Relaxed structures: Ag

Films of Ag with (0001) faces were cut to different thicknesses. Each has the bulk's composition, and bare surfaces. The in-plane lattice was held at the bulk's, and all atoms relaxed.

The (0001) surface of Ag (P63/mmc), 4.8 Å film, relaxed in PBE (GPAW):
2
Lattice="2.9307 0 0 -1.4653 2.538 0 0 0 15.3942" pbc="T T F"
Ag 0 1.692 6.482
Ag 1.465 0.846 8.913
